Trigonal InNO4 from first principles

This crystal was derived from GaPO4 (P3121) by replacing Ga by In, then replacing P by N.

We optimised the atoms and lattice with plane-wave r2SCAN in VASP, keeping the symmetry. We then ran the hybrid HSE06@PBE (GPAW) on the result. For comparison we relaxed it with PBEsol (VASP).

Computing times, on virtual CPUs of a shared Intel Xeon server
Method | k-points | One run
r2SCAN (VASP) | 5×5×2 | not given
r2SCAN (GPAW) | 5×5×2 | 19 min on 6 CPUs
PBEsol (VASP) | 5×5×2 | not given
MS2 (VASP) | 5×5×2 | not given
HSE06@PBE (GPAW) | 3×3×1 | 98 s on 4 CPUs
One run is the wall time to compute the 18-atom cell from scratch, at fixed geometry with those k-points, plus any analysis of its bands, orbitals and charges, which differs between methods.

An atom moved by 0.8 Å as the cell relaxed, so its bonds may not be those that it was built with.

The crystal is trigonal (P3121). Its primitive cell in extended XYZ format, in Å:
18
Lattice="3.7705 2.1769 0 -3.7705 2.1769 0 0 0 10.9035" pbc="T T T"
O 0.282 1.136 7.339
O 2.645 1.853 0.07
O 0.843 3.541 3.705
O -2.645 1.853 10.833
O -0.843 3.541 7.199
O -0.282 1.136 3.564
O -0.148 2.463 9.781
O -2.059 2.994 2.512
O -1.564 1.074 6.146
O 2.059 2.994 8.392
O 1.564 1.074 4.757
O 0.148 2.463 1.123
N 0 3.228 0
N -0.975 0.563 7.269
N 0.975 0.563 3.635
In 0 2.522 5.452
In -1.587 0.916 1.817
In 1.587 0.916 9.086

In has 8 O at 2.19 to 2.43 Å; N has 4 O at 1.37 to 1.38 Å.

At 0 K, the machine-learned potential MACE-MPA-0 finds no imaginary vibration in a supercell of 72 atoms.

Method | Band gap (eV) | Formation energy (eV/atom) | Volume per atom (Å³) | Harmonic-mean electron mass (m_e)
r2SCAN | 2.39 | −0.658 | 9.94 | 0.331
HSE06@PBE | 3.63 | n/a | n/a | n/a
PBEsol | 1.66 | −0.667 | 9.92 | 0.322

In r2SCAN the gap is indirect; the valence edge is mainly O p; the conduction edge is mainly In s and O s.